La3Mg5ScGa6 (F222)

La3Mg5ScGa6 was derived from LaSc2Ga2 (I4/mmm) by replacing 83.3% of the Sc by Y in an ordered pattern, then replacing Y by Mg.

We optimised the atoms and lattice with plane-wave PBEsol in VASP, keeping the symmetry. We then ran r2SCAN (VASP) on the result. For comparison we relaxed it with the machine-learned potential MACE-MPA-0.

Computing times, on virtual CPUs of a shared Intel Xeon server
Method | k-points | One run
PBEsol (VASP) | 5×5×5 | 2.5 min on 6 CPUs
r2SCAN (VASP) | 5×5×5 | 6.1 min on 4 CPUs
MACE-MPA-0 | n/a | under 1 s on 1 CPU
One run is the wall time to compute the 15-atom cell from scratch, at fixed geometry with those k-points, plus any analysis of its bands, orbitals and charges, which differs between methods.

The density of states is a broadened average over interpolated bands, and can be 20% or more from the value at the Fermi level itself.

Orthorhombic, F222 (No. 22), with a = 6.220 Å, b = 11.692 Å, c = 18.653 Å
Mg 8h (1/4, 1/4, 0.5819), 4c (1/4, 1/4, 1/4), 8h (1/4, 1/4, 0.0842)
Sc 4d (1/4, 1/4, 3/4)
Ga 8f (0, 0.3955, 0), 16k (0.008, 0.1055, 0.8330)
La 4a (0, 0, 0), 8g (0, 0, 0.3332)

At 0 K, MACE-MPA-0 finds no imaginary vibration in a supercell of 60 atoms.

Formation energy (eV/atom): PBEsol gives −0.460, MACE-MPA-0 gives −0.468
Volume per atom (Å³): PBEsol gives 22.61, MACE-MPA-0 gives 23.54
Bulk modulus (GPa): MACE-MPA-0 gives 57
Density of states within 0.4 eV of E_F (states/eV per atom): PBEsol gives 0.56, r2SCAN gives 0.48

It has no band gap in PBEsol.